Relaxed structures: Pd5CdAs

One point defect at a time was put into Pd5CdAs: Pd-on-Cd antisite; Cd interstitial. The perfect cell has 28 atoms. Its lattice was held, and the atoms relaxed.

A neutral Pd-on-Cd antisite in Pd5CdAs (P4/mmm), 28-atom cell, relaxed in r2SCAN (VASP):
{"group": "I4/mmm", "cell": {"a": 8.029, "c": 14.082}, "sites": [["As", "8f", 0.25, 0.25, 0.25], ["Cd", "2a", 0, 0, 0], ["Cd", "4c", 0, 0.5, 0], ["Pd", "2b", 0, 0, 0.5], ["Pd", "8h", 0.2479, 0.2479, 0.5], ["Pd", "16n", 0, 0.245, 0.3559], ["Pd", "16n", 0, 0.2515, 0.1449]]}

A neutral Pd-on-Cd antisite in Pd5CdAs (P4/mmm), 28-atom cell, relaxed in PBE (Quantum ESPRESSO):
{"group": "I4/mmm", "cell": {"a": 8.105, "c": 14.177}, "sites": [["As", "8f", 0.25, 0.25, 0.25], ["Cd", "2a", 0, 0, 0], ["Cd", "4c", 0, 0.5, 0], ["Pd", "2b", 0, 0, 0.5], ["Pd", "8h", 0.2479, 0.2479, 0.5], ["Pd", "16n", 0, 0.245, 0.3563], ["Pd", "16n", 0, 0.2515, 0.1447]]}

A neutral Cd interstitial in Pd5CdAs (P4/mmm), 28-atom cell, relaxed in r2SCAN (VASP):
{"group": "I4/mmm", "cell": {"a": 8.029, "c": 14.082}, "sites": [["As", "8h", 0.2413, 0.2413, 0], ["Cd", "2b", 0, 0, 0.5], ["Cd", "4d", 0, 0.5, 0.25], ["Cd", "4e", 0, 0, 0.2561], ["Pd", "8f", 0.25, 0.25, 0.25], ["Pd", "16n", 0, 0.2448, 0.1083], ["Pd", "16n", 0, 0.2666, 0.3922]]}

A neutral Cd interstitial in Pd5CdAs (P4/mmm), 28-atom cell, relaxed in PBE (Quantum ESPRESSO):
{"group": "I4/mmm", "cell": {"a": 8.105, "c": 14.177}, "sites": [["As", "8h", 0.2413, 0.2413, 0], ["Cd", "2b", 0, 0, 0.5], ["Cd", "4d", 0, 0.5, 0.25], ["Cd", "4e", 0, 0, 0.256], ["Pd", "8f", 0.25, 0.25, 0.25], ["Pd", "16n", 0, 0.2449, 0.1086], ["Pd", "16n", 0, 0.2664, 0.3922]]}
